Relaxed structures: Sr2ScBiO6

In Sr2ScBiO6, every Sr atom was replaced by Mg, Ca, Ba or Pb. Each began in the structure of Sr2ScBiO6, and the atoms and the lattice relaxed within its symmetry.

Ca2ScBiO6 (P4/mmm), unstable to distortion according to a learned potential, relaxed in PBE (VASP):
{"group": "P4/mmm", "cell": {"a": 4.136, "c": 8.272}, "sites": [["Bi", "1c", 0.5, 0.5, 0], ["Ca", "2g", 0, 0, 0.2968], ["O", "2e", 0, 0.5, 0.5], ["O", "2f", 0, 0.5, 0], ["O", "2h", 0.5, 0.5, 0.2487], ["Sc", "1d", 0.5, 0.5, 0.5]]}

Pb2ScBiO6 (P4/mmm), unstable to distortion according to a learned potential, relaxed in PBE (VASP):
{"group": "P4/mmm", "cell": {"a": 4.201, "c": 8.358}, "sites": [["Bi", "1c", 0.5, 0.5, 0], ["O", "2e", 0, 0.5, 0.5], ["O", "2f", 0, 0.5, 0], ["O", "2h", 0.5, 0.5, 0.2489], ["Pb", "2g", 0, 0, 0.2854], ["Sc", "1d", 0.5, 0.5, 0.5]]}

Ca2ScBiO6 (P4/mmm), held on the lattice of Sr2ScBiO6, relaxed in PBE (VASP):
{"group": "P4/mmm", "cell": {"a": 4.188, "c": 8.356}, "sites": [["Bi", "1c", 0.5, 0.5, 0], ["Ca", "2g", 0, 0, 0.2976], ["O", "2e", 0, 0.5, 0.5], ["O", "2f", 0, 0.5, 0], ["O", "2h", 0.5, 0.5, 0.2486], ["Sc", "1d", 0.5, 0.5, 0.5]]}
